Crystal record: Zn3Cd2S4Se (P1)

Zn3Cd2S4Se was derived from Cd5S4Se (I-4; itself made from CdS by substitution) by replacing 60% of the Cd by Zn in an ordered pattern.

How was it computed?
The geometry is from HSE06 (VASP, 450 eV cutoff). Values from r2SCAN (VASP) follow a separate relaxation.

Computing times, on virtual CPUs of a shared AMD EPYC server
Method | k-points | One run
HSE06 (VASP) | 3×3×3 | not given
r2SCAN (VASP) | 5×5×5 | not given
GLLB-SC (GPAW) | 5×5×5 | 3 min on 4 CPUs
revM11 (VASP) | 3×3×3 | not given
One run is the wall time to compute the 10-atom cell from scratch, at fixed geometry with those k-points, plus any analysis of its bands, orbitals and charges, which differs between methods. Semilocal runs correct the energies, forces and stresses of HSE06 (VASP) for a coarse k-mesh, and a single run's time leaves them out.

The formation energy's elemental references include the S8 molecule. The HSE06 k-mesh is coarse, which can put its gap about 0.05 eV off.

Where are the atoms?
data_Zn3Cd2S4Se
_symmetry_space_group_name_H-M 'P1'
_symmetry_Int_Tables_number 1
_cell_length_a 5.67
_cell_length_b 6.904
_cell_length_c 6.931
_cell_angle_alpha 80.82
_cell_angle_beta 66.01
_cell_angle_gamma 65.89
loop_
_atom_site_label
_atom_site_fract_x
_atom_site_fract_y
_atom_site_fract_z
S1 0.3466 0.6893 0.1175
S2 0.9503 0.915 0.6823
S3 0.5251 0.1021 0.3147
S4 0.1862 0.2961 0.9015
Se1 0.7431 0.4978 0.4825
Zn1 0.3841 0.8103 0.3979
Cd1 0.9953 0.003 0.0054
Zn2 0.5967 0.1936 0.5956
Zn3 0.2131 0.3956 0.1998
Cd2 0.8097 0.5971 0.8028

What does the calculation predict?
Property | HSE06 | r2SCAN
Band gap (eV) | 2.53 | 1.95
Formation energy (eV/atom) | −0.843 | −0.877
Volume per atom (Å³) | 22.63 | 22.35

In HSE06 the gap is direct; the conduction edge is mainly S s, Zn s and Cd s. revM11 typically makes a semiconductor's gap 4.3 eV too wide. The hybrid revM11 in the program VASP disagrees on the band gap, giving 7.15 eV.

What is known of its stability?
At 0 K, the machine-learned potential SevenNet-0+D3(BJ) finds no imaginary vibration in a supercell of 80 atoms. Its HSE06 energy of mixing from Cd5S4Se and Zn5S4Se in the I-4 structure is +8 meV/atom.